Relaxed structures: Ge2Ga2O5

In Ge2Ga2O5, every Ga atom was replaced by Al or In. Each began in the structure of Ge2Ga2O5, and the atoms and the lattice relaxed within its symmetry.

Ge2Al2O5 (P-3m1), held on the lattice of Ge2Ga2O5, relaxed in rVV10:
{"group": "P-3m1", "cell": {"a": 3.145, "c": 12.822}, "sites": [["Al", "2c", 0, 0, 0.341], ["Ge", "2d", "1/3", "2/3", 0.883], ["O", "1a", 0, 0, 0], ["O", "2d", "1/3", "2/3", 0.238], ["O", "2d", "1/3", "2/3", 0.613]]}
